Relaxed structures: MgZrPdCu

Films of MgZrPdCu with (110) faces were cut to different thicknesses. Each has the bulk's composition, and bare surfaces. The in-plane lattice was held at the bulk's, and all atoms relaxed.

The (110) surface of MgZrPdCu (F-43m), 6.8 Å film, relaxed in r2SCAN:
12
Lattice="6.4479 0 0 0 4.5593 0 0 0 17.5296" pbc="T T F"
Zr 0.007 2.28 6.526
Mg 3.246 2.28 6.469
Cu 1.552 0 6.641
Pd 4.886 0 6.649
Zr 3.215 0 8.765
Mg 6.429 0 8.765
Pd 1.52 2.28 8.765
Cu 4.917 2.28 8.765
Cu 1.552 0 10.888
Pd 4.886 0 10.88
Zr 0.007 2.28 11.004
Mg 3.246 2.28 11.06

The (110) surface of MgZrPdCu (F-43m), 6.8 Å film, relaxed in PBEsol:
12
Lattice="6.4058 0 0 0 4.5296 0 0 0 17.5296" pbc="T T F"
Mg 3.221 2.265 6.457
Zr 0.004 2.265 6.556
Cu 1.543 0 6.654
Pd 4.856 0 6.653
Zr 3.198 0 8.765
Mg 6.39 0 8.765
Pd 1.538 2.265 8.765
Cu 4.859 2.265 8.765
Cu 1.543 0 10.876
Pd 4.856 0 10.876
Zr 0.004 2.265 10.973
Mg 3.221 2.265 11.072

The (110) surface of MgZrPdCu (F-43m), 9.1 Å film, relaxed in r2SCAN:
16
Lattice="6.4479 0 0 0 4.5593 0 0 0 19.7944" pbc="T T F"
Mg 3.245 2.28 6.423
Zr 6.443 2.28 6.471
Cu 1.518 0 6.716
Pd 4.899 0 6.689
Pd 1.591 2.28 8.642
Cu 4.865 2.28 8.651
Zr 3.235 0 8.779
Mg 6.443 0 8.851
Mg 3.219 2.28 10.943
Zr 0.011 2.28 11.015
Cu 1.641 0 11.144
Pd 4.815 0 11.152
Pd 1.675 2.28 13.106
Cu 4.742 2.28 13.078
Zr 3.219 0 13.323
Mg 0.021 0 13.371

The (110) surface of MgZrPdCu (F-43m), 9.1 Å film, relaxed in PBEsol:
16
Lattice="6.4058 0 0 0 4.5296 0 0 0 19.7944" pbc="T T F"
Mg 3.224 2.265 6.419
Zr 6.398 2.265 6.488
Cu 1.502 0 6.745
Pd 4.877 0 6.714
Pd 1.593 2.265 8.634
Cu 4.82 2.265 8.644
Zr 3.214 0 8.794
Mg 6.402 0 8.871
Mg 3.199 2.265 10.923
Zr 0.011 2.265 11.001
Cu 1.617 0 11.15
Pd 4.796 0 11.16
Cu 4.705 2.265 13.049
Pd 1.674 2.265 13.08
Zr 3.195 0 13.306
Mg 0.021 0 13.376

The (110) surface of MgZrPdCu (F-43m), 11.3 Å film, relaxed in r2SCAN:
20
Lattice="6.4479 0 0 0 4.5593 0 0 0 22.0592" pbc="T T F"
Mg 3.237 2.28 6.419
Zr 6.439 2.28 6.501
Pd 4.895 0 6.645
Cu 1.514 0 6.673
Zr 3.221 0 8.732
Pd 1.582 2.28 8.667
Cu 4.864 2.28 8.715
Mg 6.441 0 8.819
Cu 1.667 0 11.03
Pd 4.819 0 11.03
Zr 0.039 2.28 11.03
Mg 3.236 2.28 11.03
Mg 6.441 0 13.24
Zr 3.221 0 13.328
Cu 4.864 2.28 13.345
Pd 1.582 2.28 13.392
Cu 1.514 0 15.387
Pd 4.895 0 15.414
Mg 3.237 2.28 15.64
Zr 6.439 2.28 15.559

The (110) surface of MgZrPdCu (F-43m), 11.3 Å film, relaxed in PBEsol:
20
Lattice="6.4058 0 0 0 4.5296 0 0 0 22.0592" pbc="T T F"
Mg 3.215 2.265 6.427
Zr 6.394 2.265 6.537
Cu 1.498 0 6.704
Pd 4.873 0 6.668
Zr 3.202 0 8.742
Pd 1.585 2.265 8.679
Cu 4.821 2.265 8.73
Mg 6.401 0 8.844
Cu 1.66 0 11.03
Pd 4.783 0 11.03
Zr 0.036 2.265 11.03
Mg 3.211 2.265 11.03
Mg 6.401 0 13.216
Zr 3.202 0 13.317
Cu 4.821 2.265 13.33
Pd 1.585 2.265 13.38
Cu 1.498 0 15.355
Pd 4.873 0 15.391
Zr 6.394 2.265 15.522
Mg 3.215 2.265 15.632

The (110) surface of MgZrPdCu (F-43m), 13.6 Å film, relaxed in r2SCAN:
24
Lattice="6.4479 0 0 0 4.5593 0 0 0 24.3239" pbc="T T F"
Mg 3.235 2.28 6.411
Zr 6.436 2.28 6.494
Cu 1.519 0 6.673
Pd 4.882 0 6.657
Pd 1.59 2.28 8.643
Cu 4.845 2.28 8.691
Zr 3.213 0 8.756
Mg 6.438 0 8.812
Pd 4.829 0 11.042
Zr 0.03 2.28 10.981
Mg 3.237 2.28 11.011
Cu 1.657 0 11.089
Cu 4.881 2.28 13.235
Mg 0.013 0 13.313
Zr 3.254 0 13.343
Pd 1.605 2.28 13.282
Mg 3.214 2.28 15.512
Cu 1.621 0 15.633
Zr 6.437 2.28 15.568
Pd 4.814 0 15.681
Pd 1.658 2.28 17.667
Cu 4.743 2.28 17.651
Zr 3.212 0 17.83
Mg 0.012 0 17.913

The (110) surface of MgZrPdCu (F-43m), 13.6 Å film, relaxed in PBEsol:
24
Lattice="6.4058 0 0 0 4.5296 0 0 0 24.3239" pbc="T T F"
Mg 3.212 2.265 6.42
Zr 6.389 2.265 6.533
Cu 1.504 0 6.716
Pd 4.855 0 6.692
Pd 1.594 2.265 8.652
Cu 4.798 2.265 8.704
Zr 3.194 0 8.783
Mg 6.398 0 8.844
Zr 0.031 2.265 10.977
Mg 3.215 2.265 11.014
Cu 1.647 0 11.11
Pd 4.799 0 11.062
Cu 4.85 2.265 13.213
Mg 0.012 0 13.31
Zr 3.234 0 13.347
Pd 1.596 2.265 13.262
Mg 3.195 2.265 15.48
Zr 6.397 2.265 15.541
Cu 1.595 0 15.62
Pd 4.797 0 15.672
Pd 1.652 2.265 17.632
Cu 4.707 2.265 17.608
Zr 3.186 0 17.791
Mg 0.009 0 17.903
